Relaxed structures: KPO2F2

One point defect at a time was put into KPO2F2: P vacancy; O interstitial. The perfect cell has 24 atoms. Its lattice was held, and the atoms relaxed.

KPO2F2 (Pnma), relaxed in r2SCAN+D3(BJ) (doubtful: it relaxed to a cell whose proportions differ from the given one's by over 8%):
{"group": "Pnma", "cell": {"a": 7.57, "b": 6.264, "c": 7.523}, "sites": [["F", "4c", 0.0403, 0.75, 0.456], ["F", "4c", 0.2302, 0.75, 0.0481], ["K", "4c", 0.1364, 0.25, 0.1381], ["O", "8d", 0.1133, 0.0437, 0.7799], ["P", "4c", 0.1132, 0.25, 0.6851]]}

A neutral P vacancy in KPO2F2 (Pnma), 24-atom cell, spin-polarized, relaxed in HSE06 (doubtful: the result may have an error that comes from the set-up or the analysis):
23
Lattice="0 6.2009 0 0 0 7.8458 8.1255 0 0" pbc="T T T"
F 2.325 4.468 0.394
F 4.66 4.448 0.594
O 7.515 5.576 1.267
P 3.405 4.464 1.521
O 7.351 3.009 1.677
P 7.461 4.397 2.15
O 3.361 5.764 2.222
O 3.331 3.196 2.273
K 1.234 1.279 2.42
K 5.456 1.326 2.651
F 0.561 4.458 3.135
F 6.336 4.641 3.223
F 7.595 0.931 4.349
K 3.096 4.806 4.826
F 1.08 0.201 5.105
O 4.709 0.646 5.328
O 5.045 3.183 5.679
O 0.802 3.075 6.036
P 4.75 1.838 6.199
K 6.958 5.35 6.258
O 0.521 2.314 6.903
F 3.428 1.889 7.028
F 5.718 1.515 7.389

A neutral P vacancy in KPO2F2 (Pnma), 24-atom cell, spin-polarized, relaxed in PBEsol (doubtful: the result may have an error that comes from the set-up or the analysis):
23
Lattice="0 6.143 0 0 0 7.7163 8.0472 0 0" pbc="T T T"
F 2.283 4.429 0.355
F 4.638 4.402 0.561
O 7.451 5.575 1.231
P 3.371 4.424 1.498
O 7.29 2.979 1.606
P 7.389 4.372 2.101
O 3.327 5.738 2.199
O 3.293 3.148 2.258
K 1.216 1.276 2.405
K 5.411 1.319 2.591
F 0.566 4.423 3.115
F 6.24 4.601 3.175
F 7.479 0.941 4.293
K 3.049 4.74 4.763
F 1.106 0.236 4.996
O 4.673 0.609 5.209
O 5.042 3.169 5.544
O 0.693 3.039 6.019
P 4.726 1.82 6.074
K 6.902 5.299 6.138
O 0.547 2.171 6.844
F 3.386 1.895 6.903
F 5.689 1.489 7.286

A neutral P vacancy in KPO2F2 (Pnma), 24-atom cell, spin-polarized, relaxed in r2SCAN (doubtful: the result may have an error that comes from the set-up or the analysis):
23
Lattice="0 6.218 0 0 0 7.6239 7.8023 0 0" pbc="T T T"
F 2.185 4.508 0.224
F 4.525 4.489 0.42
O 7.239 5.693 1.317
P 3.269 4.515 1.358
O 7.056 3.112 1.625
O 3.197 3.25 2.121
O 3.225 5.821 2.052
P 7.139 4.483 2.157
K 1.201 1.346 2.373
K 5.242 1.368 2.608
F 0.51 4.501 3.217
F 5.955 4.696 3.179
F 7.26 0.881 4.283
K 2.983 4.694 4.65
F 1.197 0.303 4.954
O 4.491 0.521 5.244
O 4.954 3.058 5.437
O 0.683 3.018 5.856
P 4.582 1.764 6.042
K 6.738 5.313 6.143
O 0.458 2.23 6.736
F 3.251 1.946 6.848
F 5.514 1.464 7.273

A neutral P vacancy in KPO2F2 (Pnma), 24-atom cell, spin-polarized, relaxed in r2SCAN+D3(BJ) (doubtful: the result may have an error that comes from the set-up or the analysis):
23
Lattice="0 6.2638 0 0 0 7.5226 7.5701 0 0" pbc="T T T"
F 2.079 4.579 0.102
F 4.413 4.545 0.31
P 3.155 4.588 1.244
O 7.034 5.76 1.364
O 6.817 3.185 1.634
O 3.117 5.895 1.93
O 3.074 3.328 2.015
P 6.896 4.545 2.19
K 1.169 1.4 2.316
K 5.059 1.407 2.611
F 5.683 4.761 3.176
F 0.458 4.534 3.291
F 7.062 0.855 4.255
K 2.926 4.676 4.544
F 1.288 0.379 4.853
O 4.359 0.442 5.241
O 4.816 2.979 5.329
O 0.641 2.989 5.762
P 4.451 1.712 5.992
K 6.624 5.344 6.115
O 0.44 2.226 6.669
F 3.133 1.925 6.808
F 5.394 1.46 7.224

A neutral O interstitial in KPO2F2 (Pnma), 24-atom cell, relaxed in HSE06:
25
Lattice="0 6.2009 0 0 0 7.8458 8.1255 0 0" pbc="T T T"
F 2.267 4.658 0.426
F 4.607 4.697 0.695
K 1.237 1.516 1.129
P 3.321 4.588 1.584
O 7.372 5.92 1.643
O 7.372 3.339 1.69
O 3.269 3.241 2.177
P 7.366 4.641 2.376
O 3.204 5.816 2.393
K 5.261 1.457 2.797
F 0.4 4.666 3.431
F 6.18 4.672 3.398
F 1.819 1.577 4.368
F 7.61 1.638 4.415
K 2.619 4.944 5.048
P 0.673 1.684 5.432
O 5.405 2.753 5.538
O 4.809 0.303 5.578
O 4.014 2.894 6.108
O 0.729 3.012 6.063
O 0.668 0.437 6.219
P 4.698 1.5 6.436
K 6.938 4.774 6.834
F 3.532 1.077 7.46
F 5.755 1.565 7.586

A neutral O interstitial in KPO2F2 (Pnma), 24-atom cell, relaxed in PBEsol:
25
Lattice="0 6.143 0 0 0 7.7163 8.0472 0 0" pbc="T T T"
F 2.219 4.607 0.381
F 4.577 4.653 0.68
K 1.226 1.513 1.112
P 3.266 4.559 1.565
O 7.294 5.89 1.586
O 7.271 3.286 1.659
O 3.207 3.212 2.186
P 7.263 4.607 2.335
O 3.137 5.811 2.356
K 5.207 1.451 2.715
F 6.048 4.661 3.345
F 0.363 4.632 3.427
F 1.831 1.549 4.274
F 7.524 1.61 4.343
K 2.591 4.891 4.957
P 0.686 1.656 5.362
O 5.379 2.716 5.372
O 4.778 0.248 5.486
O 3.98 2.876 5.992
O 0.748 2.993 6
O 0.688 0.396 6.151
P 4.688 1.476 6.322
K 6.859 4.716 6.704
F 3.536 1.078 7.397
F 5.784 1.564 7.456

A neutral O interstitial in KPO2F2 (Pnma), 24-atom cell, relaxed in r2SCAN:
25
Lattice="0 6.218 0 0 0 7.6239 7.8023 0 0" pbc="T T T"
F 2.086 4.688 0.264
F 4.412 4.757 0.646
K 1.125 1.555 1.059
P 3.08 4.651 1.479
O 7.049 5.95 1.648
O 6.988 3.366 1.702
O 3.017 3.315 2.103
O 2.91 5.89 2.265
P 6.941 4.674 2.383
K 4.978 1.479 2.654
F 5.649 4.739 3.277
F 0.174 4.676 3.567
F 1.919 1.583 4.218
F 7.379 1.609 4.206
K 2.57 4.874 4.845
P 0.743 1.637 5.259
O 5.278 2.72 5.284
O 4.658 0.274 5.457
O 0.769 2.943 5.943
O 0.735 0.365 6.011
O 3.928 2.897 6.007
P 4.637 1.498 6.286
K 6.702 4.743 6.64
F 5.804 1.582 7.333
F 3.57 1.12 7.44

A neutral O interstitial in KPO2F2 (Pnma), 24-atom cell, relaxed in r2SCAN+D3(BJ) (doubtful: it relaxed to a cell whose proportions differ from the given one's by over 8%):
25
Lattice="0 6.2638 0 0 0 7.5226 7.5701 0 0" pbc="T T T"
F 1.871 4.723 0.22
F 4.193 4.799 0.59
K 0.995 1.577 1.029
P 2.869 4.703 1.431
O 6.693 3.412 1.715
O 6.754 5.99 1.677
O 2.807 3.377 2.077
O 2.7 5.95 2.202
P 6.624 4.714 2.405
K 4.746 1.504 2.617
F 5.301 4.772 3.253
F 0.045 4.71 3.623
F 7.33 1.617 3.998
F 2.087 1.554 4.21
K 2.543 4.883 4.766
P 0.828 1.628 5.147
O 5.282 2.677 5.177
O 4.585 0.266 5.436
O 0.824 2.932 5.833
O 0.738 0.36 5.898
O 3.957 2.937 5.918
P 4.603 1.515 6.226
K 6.548 4.746 6.566
F 5.767 1.599 7.271
F 3.52 1.208 7.388
